Relaxed structures: RuSi

In RuSi, one Si atom in 16 was replaced by Mn or Au. All runs used one cell of 32 atoms, in which the atoms and the lattice relaxed.

RuSi (P213), relaxed in BEEF-vdW (VASP):
{"group": "P2_13", "cell": {"a": 4.736}, "sites": [["Ru", "4a", 0.1305, 0.8695, 0.3695], ["Si", "4a", 0.1618, 0.6618, 0.8382]]}

Mn substituting for Si in RuSi (P213), 1 in 16, spin-polarized, relaxed in r2SCAN (VASP):
{"group": "R3", "cell": {"a": 13.306, "c": 8.191}, "sites": [["Mn", "3a", 0, 0, 0.5982], ["Ru", "3a", 0, 0, 0.898], ["Ru", "9b", 0.0005, 0.4991, 0.8786], ["Ru", "9b", 0.0406, 0.7053, 0.7078], ["Ru", "9b", 0.0455, 0.2075, 0.707], ["Ru", "9b", 0.1275, 0.0055, 0.3687], ["Ru", "9b", 0.1626, 0.4542, 0.7058], ["Si", "9b", 0.0242, 0.3875, 0.1354], ["Si", "9b", 0.0253, 0.8869, 0.1348], ["Si", "9b", 0.0282, 0.8115, 0.4744], ["Si", "9b", 0.1656, 0.8316, 0.9213], ["Si", "9b", 0.1935, 0.1395, 0.8007]]}

Mn substituting for Si in RuSi (P213), 1 in 16, spin-polarized, relaxed in PBEsol (Quantum ESPRESSO):
{"group": "R3", "cell": {"a": 13.238, "c": 8.139}, "sites": [["Mn", "3a", 0, 0, 0.5992], ["Ru", "3a", 0, 0, 0.8966], ["Ru", "9b", 0.001, 0.4992, 0.8807], ["Ru", "9b", 0.0411, 0.7045, 0.7071], ["Ru", "9b", 0.046, 0.2056, 0.7052], ["Ru", "9b", 0.127, 0.0066, 0.3705], ["Ru", "9b", 0.1617, 0.4536, 0.7051], ["Si", "9b", 0.0234, 0.3868, 0.1346], ["Si", "9b", 0.0249, 0.8868, 0.1352], ["Si", "9b", 0.0279, 0.8116, 0.4746], ["Si", "9b", 0.1656, 0.832, 0.9218], ["Si", "9b", 0.1931, 0.7204, 0.4665]]}

Mn substituting for Si in RuSi (P213), 1 in 16, spin-polarized, relaxed in BEEF-vdW (VASP):
{"group": "R3", "cell": {"a": 13.378, "c": 8.23}, "sites": [["Mn", "3a", 0, 0, 0.5989], ["Ru", "3a", 0, 0, 0.8977], ["Ru", "9b", 0.0009, 0.4992, 0.88], ["Ru", "9b", 0.0409, 0.7047, 0.7073], ["Ru", "9b", 0.0459, 0.2064, 0.7061], ["Ru", "9b", 0.1275, 0.0065, 0.3695], ["Ru", "9b", 0.162, 0.4537, 0.7052], ["Si", "9b", 0.0237, 0.3871, 0.1349], ["Si", "9b", 0.025, 0.8868, 0.135], ["Si", "9b", 0.0282, 0.8118, 0.4744], ["Si", "9b", 0.1656, 0.8318, 0.9217], ["Si", "9b", 0.1932, 0.7204, 0.4669]]}

Au substituting for Si in RuSi (P213), 1 in 16, relaxed in r2SCAN (VASP):
{"group": "R3", "cell": {"a": 13.301, "c": 8.304}, "sites": [["Au", "3a", 0, 0, 0.6018], ["Ru", "3a", 0, 0, 0.9109], ["Ru", "9b", 0.0406, 0.7067, 0.7072], ["Ru", "9b", 0.0443, 0.2109, 0.713], ["Ru", "9b", 0.1296, 0.0065, 0.3589], ["Ru", "9b", 0.1609, 0.4526, 0.7066], ["Ru", "9b", 0.1668, 0.8332, 0.2084], ["Si", "9b", 0.0242, 0.8863, 0.1331], ["Si", "9b", 0.0271, 0.3903, 0.1368], ["Si", "9b", 0.0305, 0.8132, 0.4727], ["Si", "9b", 0.166, 0.831, 0.9217], ["Si", "9b", 0.1938, 0.1393, 0.8041]]}

Au substituting for Si in RuSi (P213), 1 in 16, relaxed in PBEsol (Quantum ESPRESSO):
{"group": "R3", "cell": {"a": 13.238, "c": 8.264}, "sites": [["Au", "3a", 0, 0, 0.6008], ["Ru", "3a", 0, 0, 0.9105], ["Ru", "9b", 0, 0.5003, 0.8773], ["Ru", "9b", 0.0412, 0.7061, 0.7067], ["Ru", "9b", 0.0449, 0.2105, 0.7125], ["Ru", "9b", 0.1306, 0.0082, 0.3585], ["Ru", "9b", 0.1598, 0.4522, 0.7059], ["Si", "9b", 0.0236, 0.8858, 0.1334], ["Si", "9b", 0.0266, 0.3896, 0.1367], ["Si", "9b", 0.0308, 0.8138, 0.4725], ["Si", "9b", 0.1658, 0.8311, 0.9227], ["Si", "9b", 0.1936, 0.7209, 0.4702]]}

Au substituting for Si in RuSi (P213), 1 in 16, relaxed in BEEF-vdW (VASP):
{"group": "R3", "cell": {"a": 13.382, "c": 8.358}, "sites": [["Au", "3a", 0, 0, 0.6013], ["Ru", "3a", 0, 0, 0.9117], ["Ru", "9b", 0.0411, 0.7065, 0.7067], ["Ru", "9b", 0.0444, 0.2107, 0.713], ["Ru", "9b", 0.1306, 0.0074, 0.3581], ["Ru", "9b", 0.16, 0.4523, 0.7062], ["Ru", "9b", 0.1664, 0.8328, 0.2093], ["Si", "9b", 0.0236, 0.8857, 0.1333], ["Si", "9b", 0.0268, 0.3899, 0.1369], ["Si", "9b", 0.0312, 0.8136, 0.4719], ["Si", "9b", 0.166, 0.8312, 0.9223], ["Si", "9b", 0.1935, 0.7208, 0.4712]]}
